MgPb4Se5 (Immm)

This crystal was modelled from MgPb4S5 (Immm; itself made from PbS by substitution) by replacing S by Se.

How was it computed?
Structure relaxed by PBEsol in our DFT code. Also run on that structure: the hybrid HSE06 (VASP). Relaxed separately: the machine-learned potential PET-MAD-S 1.6.

Computing times, on virtual CPUs of a shared AMD EPYC server
Method | k-points | One run
PBEsol (our DFT code) | 7×7×7 | 1.7 min on 1 CPU
r2SCAN (our DFT code) | 7×7×7 | 84 s on 1 CPU
TASK (VASP) | 7×7×7 | not given
PBE0 (VASP) | 4×4×4 | not given
HSE06 (VASP) | 4×4×4 | not given
PET-MAD-S 1.6 | n/a | under 1 s on 1 CPU
One run is the wall time to compute the 10-atom cell from scratch, at fixed geometry with those k-points, plus any analysis of its bands, orbitals and charges, which differs between methods.

Spin-orbit coupling is left out of the properties listed below, though the crystal holds Pb.

Where are the atoms?
Orthorhombic, Immm (No. 71), with a = 4.200 Å, b = 6.036 Å, c = 21.244 Å
Mg 2a (0, 0, 0)
Se 2d (0, 1/2, 0), 4j (1/2, 0, 0.0861), 4j (0, 1/2, 0.2035)
Pb 4i (0, 0, 0.4018), 4i (0, 0, 0.1959)

Mg has 6 Se at 2.78 to 3.02 Å; Pb has 6 Se at 2.96 to 3.14 Å.

What does the calculation predict?
Band gap (eV): PBEsol gives 0.37, HSE06 gives 0.86
Formation energy (eV/atom): PBEsol gives −0.653, PET-MAD-S 1.6 gives −0.807
Volume per atom (Å³): PBEsol gives 26.92, PET-MAD-S 1.6 gives 27.84
Bulk modulus (GPa): PBEsol gives 55, PET-MAD-S 1.6 gives 49
Harmonic-mean electron mass (m_e): PBEsol gives 0.165

In PBEsol the gap is indirect; the valence edge is mainly Se p and Pb s; the conduction edge is mainly Pb p. PBE0 typically makes a semiconductor's gap 0.5 eV too wide. The hybrid PBE0 in the program VASP disagrees on the band gap, giving 1.41 eV. TASK in the program VASP disagrees on the band gap, giving 1.39 eV.

What is known of its stability?
At 0 K, PBEsol finds it unstable, with imaginary vibration at the zone centre (down to 65i cm⁻¹).